Relaxed structures: ScInO3

In ScInO3, every In atom was replaced by Y or Bi. Each began in the structure of ScInO3, and the atoms and the lattice relaxed within its symmetry.

ScYO3 (P63/mmc), unstable to distortion according to a learned potential, relaxed in PBE (VASP):
{"group": "P6_3/mmc", "cell": {"a": 3.601, "c": 12.743}, "sites": [["O", "2b", 0, 0, 0.25], ["O", "4f", "1/3", "2/3", 0.072], ["Sc", "2a", 0, 0, 0], ["Y", "2c", "1/3", "2/3", 0.25]]}

ScYO3 (P63/mmc), held on the lattice of ScInO3, relaxed in PBE (VASP):
{"group": "P6_3/mmc", "cell": {"a": 3.519, "c": 12.431}, "sites": [["O", "2b", 0, 0, 0.25], ["O", "4f", "1/3", "2/3", 0.0716], ["Sc", "2a", 0, 0, 0], ["Y", "2c", "1/3", "2/3", 0.25]]}
